Relaxed structures: Cd2SeTe

In Cd2SeTe, a fraction x of the Se atoms was replaced by S. Every composition used one cell of 16 atoms with 4 of these sites, and the atoms and the lattice relaxed.

Cd2SeTe (Cm), relaxed in PBEsol (VASP):
{"group": "Cm", "cell": {"a": 7.701, "b": 4.458, "c": 14.745, "beta": 100.13}, "sites": [["Cd", "2a", 0.0001, 0, 0.9993], ["Cd", "2a", 0.2456, 0, 0.7349], ["Cd", "2a", 0.2545, 0.5, 0.2649], ["Cd", "2a", 0.5, 0, 0.5006], ["Se", "2a", 0.1842, 0, 0.5536], ["Se", "2a", 0.439, 0, 0.3184], ["Te", "2a", 0.1906, 0.5, 0.0713], ["Te", "2a", 0.4361, 0.5, 0.8069]]}

Cd4SeSTe2 (Pm), relaxed in PBEsol (VASP):
{"group": "Pm", "cell": {"a": 7.617, "b": 4.409, "c": 14.61, "beta": 100.13}, "sites": [["Cd", "1a", 0.2533, 0, 0.7297], ["Cd", "1a", 0.5094, 0, 0.502], ["Cd", "1a", 0.758, 0, 0.2736], ["Cd", "1a", 0.9995, 0, 0.9991], ["Cd", "1b", 0.2558, 0.5, 0.2671], ["Cd", "1b", 0.5006, 0.5, 0.0028], ["Cd", "1b", 0.7334, 0.5, 0.7303], ["Cd", "1b", 0.9904, 0.5, 0.497], ["S", "1a", 0.5618, 0, 0.6792], ["S", "1a", 0.8161, 0, 0.4491], ["Se", "1b", 0.0579, 0.5, 0.68], ["Se", "1b", 0.3169, 0.5, 0.4496], ["Te", "1a", 0.062, 0, 0.1933], ["Te", "1a", 0.3104, 0, 0.9258], ["Te", "1b", 0.5682, 0.5, 0.1962], ["Te", "1b", 0.8062, 0.5, 0.9251]]}

Cd2STe (Cm), relaxed in PBEsol (VASP):
{"group": "Cm", "cell": {"a": 7.519, "b": 4.361, "c": 14.509, "beta": 100.08}, "sites": [["Cd", "2a", 0.0001, 0.5, 0.5003], ["Cd", "2a", 0.2412, 0, 0.7239], ["Cd", "2a", 0.2587, 0.5, 0.275], ["Cd", "2a", 0.4999, 0.5, 0.9984], ["S", "2a", 0.1824, 0, 0.548], ["S", "2a", 0.441, 0, 0.3228], ["Te", "2a", 0.1926, 0.5, 0.0778], ["Te", "2a", 0.434, 0.5, 0.8037]]}
